Crystal record: Mo2Rh3 (I4/mmm)

Mo2Rh3 was modelled from V2Rh3 (Immm) by replacing V by Hf, then replacing Hf by Mo.

PBEsol: plane-wave DFT (VASP), gave the structure
PET-OMat-S: machine-learned potential, relaxed for itself

Computing times, on virtual CPUs of a shared Intel Xeon server
Method | k-points | One run
PBEsol (VASP) | 10×10×10 | not given
TM (VASP) | 10×10×10 | not given
r2SCAN (GPAW) | 10×10×10 | 13 min on 4 CPUs
RPA@r2SCAN (VASP) | n/a | not given
PET-OMat-S | n/a | under 1 s on 1 CPU
One run is the wall time to compute the 5-atom cell from scratch, at fixed geometry with those k-points, plus any analysis of its bands, orbitals and charges, which differs between methods. The RPA's time for a cell covers about twenty starts of its program, on the primitive cell and several k-meshes, which count as one run.

A machine-learned potential finds that this structure, once disturbed, distorts and gains at least 262 meV per atom. The density of states is a broadened average over interpolated bands, and can be 20% or more from the value at the Fermi level itself.

Property | Method and value
Formation energy (eV/atom) | PBEsol gives 0.071, PET-OMat-S gives 0.058
Volume per atom (Å³) | PBEsol gives 14.52, PET-OMat-S gives 15.05
Density of states at E_F (states/eV per atom) | PBEsol gives 1.18

It has no band gap in PBEsol, and the states at the Fermi level are mainly Mo d and Rh d.

At 0 K, PET-OMat-S finds it unstable against strain. In PBEsol it is unstable against its elements. The RPA's numerical error is about 5 meV per atom in a crystal with a clear gap and 15 in one without, or at times three times that, so it doesn't resolve smaller differences. In RPA@r2SCAN (VASP), at the PBEsol geometry and so with some strain energy, this crystal's formation energy from the elements is 0.073 eV/atom.

The crystal is tetragonal (I4/mmm). Its primitive cell in POSCAR format:
Mo2Rh3
1.0
-3.2489 0 0
0 3.2489 0
1.6244 -1.6244 -6.8779
Mo Rh
2 3
Direct
0.6048 0.6048 0.2095
0.3952 0.3952 0.7905
0 0 0
0.8048 0.8048 0.6097
0.1952 0.1952 0.3903